Relaxed structures: W2SeTe3

Biaxial strain was applied to W2SeTe3 in the (001) plane. Positive strain is tensile. Indices refer to the conventional cell of the ordered crystal (Pm). The atoms and the rest of the lattice relaxed, so that the only stress is the imposed one.

W2SeTe3 (Pm), relaxed in r2SCAN+D3(BJ) (VASP):
{"group": "Pm", "cell": {"a": 6.257, "b": 3.431, "c": 7.068, "beta": 90.93}, "sites": [["Se", "1b", 0.9106, 0.5, 0.2467], ["Te", "1a", 0.3975, 0, 0.2007], ["Te", "1a", 0.7361, 0, 0.692], ["Te", "1b", 0.2479, 0.5, 0.7753], ["W", "1a", 0, 0, 0], ["W", "1b", 0.6435, 0.5, 0.9722]]}

W2SeTe3 (Pm), relaxed in rev-vdW-DF2 (Quantum ESPRESSO):
{"group": "Pm", "cell": {"a": 6.285, "b": 3.432, "c": 7.068, "beta": 91.26}, "sites": [["Se", "1b", 0.9121, 0.5, 0.25], ["Te", "1a", 0.3983, 0, 0.2032], ["Te", "1a", 0.7343, 0, 0.6873], ["Te", "1b", 0.2473, 0.5, 0.7735], ["W", "1a", 0.9994, 0, 0.0005], ["W", "1b", 0.6444, 0.5, 0.9725]]}

W2SeTe3 (Pm), +0.75% biaxial strain in the (001) plane, relaxed in r2SCAN+D3(BJ) (VASP):
{"group": "Pm", "cell": {"a": 6.304, "b": 3.456, "c": 7.011, "beta": 90.93}, "sites": [["Se", "1b", 0.911, 0.5, 0.2475], ["Te", "1a", 0.3978, 0, 0.2007], ["Te", "1a", 0.7357, 0, 0.6912], ["Te", "1b", 0.2475, 0.5, 0.7753], ["W", "1a", 0.9998, 0, 0.0001], ["W", "1b", 0.6438, 0.5, 0.9722]]}

W2SeTe3 (Pm), +0.75% biaxial strain in the (001) plane, relaxed in rev-vdW-DF2 (Quantum ESPRESSO):
{"group": "Pm", "cell": {"a": 6.332, "b": 3.458, "c": 6.997, "beta": 91.26}, "sites": [["Se", "1b", 0.9126, 0.5, 0.2513], ["Te", "1a", 0.3984, 0, 0.2034], ["Te", "1a", 0.7337, 0, 0.6859], ["Te", "1b", 0.247, 0.5, 0.7733], ["W", "1a", 0.9991, 0, 0.0006], ["W", "1b", 0.6448, 0.5, 0.9725]]}

W2SeTe3 (Pm), +1.5% biaxial strain in the (001) plane, relaxed in r2SCAN+D3(BJ) (VASP):
{"group": "Pm", "cell": {"a": 6.351, "b": 3.482, "c": 6.942, "beta": 90.97}, "sites": [["Se", "1b", 0.9117, 0.5, 0.2487], ["Te", "1a", 0.3982, 0, 0.201], ["Te", "1a", 0.735, 0, 0.6898], ["Te", "1b", 0.247, 0.5, 0.7751], ["W", "1a", 0.9995, 0, 0.0002], ["W", "1b", 0.6442, 0.5, 0.9722]]}

W2SeTe3 (Pm), +1.5% biaxial strain in the (001) plane, relaxed in rev-vdW-DF2 (Quantum ESPRESSO):
{"group": "Pm", "cell": {"a": 6.379, "b": 3.483, "c": 6.907, "beta": 91.23}, "sites": [["Se", "1b", 0.9133, 0.5, 0.2532], ["Te", "1a", 0.3984, 0, 0.2041], ["Te", "1a", 0.7332, 0, 0.6839], ["Te", "1b", 0.2467, 0.5, 0.7726], ["W", "1a", 0.9989, 0, 0.0006], ["W", "1b", 0.6452, 0.5, 0.9726]]}

W2SeTe3 (Pm), +2.25% biaxial strain in the (001) plane, relaxed in r2SCAN+D3(BJ) (VASP):
{"group": "Pm", "cell": {"a": 6.397, "b": 3.508, "c": 6.86, "beta": 90.96}, "sites": [["Se", "1b", 0.9124, 0.5, 0.2502], ["Te", "1a", 0.3983, 0, 0.2015], ["Te", "1a", 0.7344, 0, 0.6882], ["Te", "1b", 0.2467, 0.5, 0.7744], ["W", "1a", 0.9993, 0, 0.0002], ["W", "1b", 0.6446, 0.5, 0.9725]]}

W2SeTe3 (Pm), +2.25% biaxial strain in the (001) plane, relaxed in rev-vdW-DF2 (Quantum ESPRESSO):
{"group": "Pm", "cell": {"a": 6.426, "b": 3.509, "c": 6.806, "beta": 91.19}, "sites": [["Se", "1b", 0.9141, 0.5, 0.2554], ["Te", "1a", 0.3982, 0, 0.205], ["Te", "1a", 0.7323, 0, 0.6815], ["Te", "1b", 0.2466, 0.5, 0.7715], ["W", "1a", 0.9987, 0, 0.0005], ["W", "1b", 0.6456, 0.5, 0.973]]}

W2SeTe3 (Pm), +2.25% biaxial strain in the (001) plane, other dimensions held, relaxed in r2SCAN+D3(BJ) (VASP):
{"group": "Pm", "cell": {"a": 6.398, "b": 3.508, "c": 7.067, "beta": 91.01}, "sites": [["Se", "1b", 0.9111, 0.5, 0.2433], ["Te", "1a", 0.3992, 0, 0.196], ["Te", "1a", 0.7352, 0, 0.6954], ["Te", "1b", 0.2463, 0.5, 0.7801], ["W", "1a", 0.9991, 0, 0.0002], ["W", "1b", 0.6447, 0.5, 0.972]]}

W2SeTe3 (Pm), +2.25% biaxial strain in the (001) plane, other dimensions held, relaxed in rev-vdW-DF2 (Quantum ESPRESSO):
{"group": "Pm", "cell": {"a": 6.426, "b": 3.509, "c": 7.072, "beta": 91.28}, "sites": [["Se", "1b", 0.9124, 0.5, 0.2464], ["Te", "1a", 0.3995, 0, 0.1978], ["Te", "1a", 0.7335, 0, 0.6909], ["Te", "1b", 0.246, 0.5, 0.779], ["W", "1a", 0.9984, 0, 0.0006], ["W", "1b", 0.6458, 0.5, 0.9722]]}
